Monoclinic In6P2As3Sb from first principles

The starting structure is that of InP (Fm-3m), with 1/2 of the P replaced by As and 1/6 of the P replaced by Sb in one ordered arrangement.

Structure relaxed by PBEsol in our DFT code. Relaxed separately: the machine-learned potential PET-MAD-S 1.6 and r2SCAN (our DFT code).

Computing times, on virtual CPUs of a shared AMD EPYC server
Method | k-points | One run
PBEsol (our DFT code) | 5×9×4 | 82 s on 1 CPU
r2SCAN (our DFT code) | 5×9×4 | 75 s on 1 CPU
rMS-RPBEl (VASP) | 5×9×4 | not given
HSE06 (VASP) | 3×5×2 | not given
PET-MAD-S 1.6 | n/a | under 1 s on 1 CPU
One run is the wall time to compute the 12-atom cell from scratch, at fixed geometry with those k-points, plus any analysis of its bands, orbitals and charges, which differs between methods.

The formation energy's elemental references include orthorhombic P. The density of states is a broadened average over interpolated bands, and can be 20% or more from the value at the Fermi level itself.

The crystal is monoclinic (P2/m). Its primitive cell in extended XYZ format, in Å:
12
Lattice="6.8743 0 -0.0005 0 3.9759 0 -0.0008 0 9.9491" pbc="T T T"
P 5.716 1.988 6.589
P 1.157 1.988 3.36
As 2.296 0 6.578
As 4.577 0 3.371
As 3.437 1.988 0
In 4.556 0 8.134
In 1.165 1.988 8.092
In 0 0 4.975
In 5.709 1.988 1.857
In 3.437 1.988 4.974
In 2.318 0 1.814
Sb 0 0 0

At 0 K, PBEsol finds no imaginary vibration at the zone centre.

Property | Method and value
Formation energy (eV/atom) | PBEsol gives −0.020, PET-MAD-S 1.6 gives −0.091, r2SCAN gives −0.099
Volume per atom (Å³) | PBEsol gives 22.66, PET-MAD-S 1.6 gives 23.13, r2SCAN gives 23.11
Bulk modulus (GPa) | PBEsol gives 71, PET-MAD-S 1.6 gives 65, r2SCAN gives 71
Density of states within 0.4 eV of E_F (states/eV per atom) | PBEsol gives 0.47, r2SCAN gives 0.42
Shear modulus (GPa) | PBEsol gives 31, PET-MAD-S 1.6 gives 32, r2SCAN gives 32
Debye temperature from elasticity (K) | PBEsol gives 252, PET-MAD-S 1.6 gives 256, r2SCAN gives 258

It has no band gap in PBEsol.